CuPd5Au6In4 (Fmmm)

CuPd5Au6In4 was modelled from Pd3Au3In2 (Pmmm) by replacing 16.7% of the Pd by Cu in an ordered pattern.

Method
r2SCAN: meta-GGA DFT (VASP), gave the structure
PBEsol: plane-wave DFT (VASP), relaxed for itself
PET-OMAD-S: machine-learned potential, relaxed for itself

Computing times, on virtual CPUs of a shared Intel Xeon server
Method | k-points | One run
r2SCAN (VASP) | 5×5×5 | not given
r2SCAN (GPAW) | 5×5×5 | 51 min on 8 CPUs
PBEsol (VASP) | 5×5×5 | not given
PET-OMAD-S | n/a | under 1 s on 1 CPU
One run is the wall time to compute the 16-atom cell from scratch, at fixed geometry with those k-points, plus any analysis of its bands, orbitals and charges, which differs between methods.

In a related crystal, the density of states within 0.4 eV of E_F still moved on a denser k-mesh. The density of states is a broadened average over interpolated bands, and can be 20% or more from the value at the Fermi level itself.

Structure
The crystal is orthorhombic (Fmmm). Its primitive cell in POSCAR format:
CuPd5Au6In4
1.0
0 4.1122 4.1452
0 -4.1122 4.1452
7.9587 0 -4.1452
Cu Pd In Au
1 5 4 6
Direct
0 0 0
0.5 0.5 0
0.2534 0.2534 0.5068
0.7466 0.7466 0.4932
0 0.5 0
0.5 0 0
0.8656 0.8656 0.2421
0.3765 0.3765 0.2421
0.1344 0.1344 0.7579
0.6235 0.6235 0.7579
0.25 0.75 0.5
0.75 0.25 0.5
0.359 0.8828 0.2418
0.8828 0.359 0.2418
0.641 0.1172 0.7582
0.1172 0.641 0.7582

Properties
Property | Method and value
Formation energy (eV/atom) | r2SCAN gives −0.339, PBEsol gives −0.325, PET-OMAD-S gives −0.321
Volume per atom (Å³) | r2SCAN gives 16.96, PBEsol gives 16.51, PET-OMAD-S gives 16.44
Bulk modulus (GPa) | PET-OMAD-S gives 148
Density of states within 0.4 eV of E_F (states/eV per atom) | r2SCAN gives 0.35, PBEsol gives 0.36

It has no band gap in r2SCAN.

Stability
At 0 K, PET-OMAD-S finds no imaginary vibration in a supercell of 64 atoms. Its r2SCAN energy of mixing from Pd3Au3In2 and Cu3Au3In2 in the Pmmm structure is +4 meV/atom.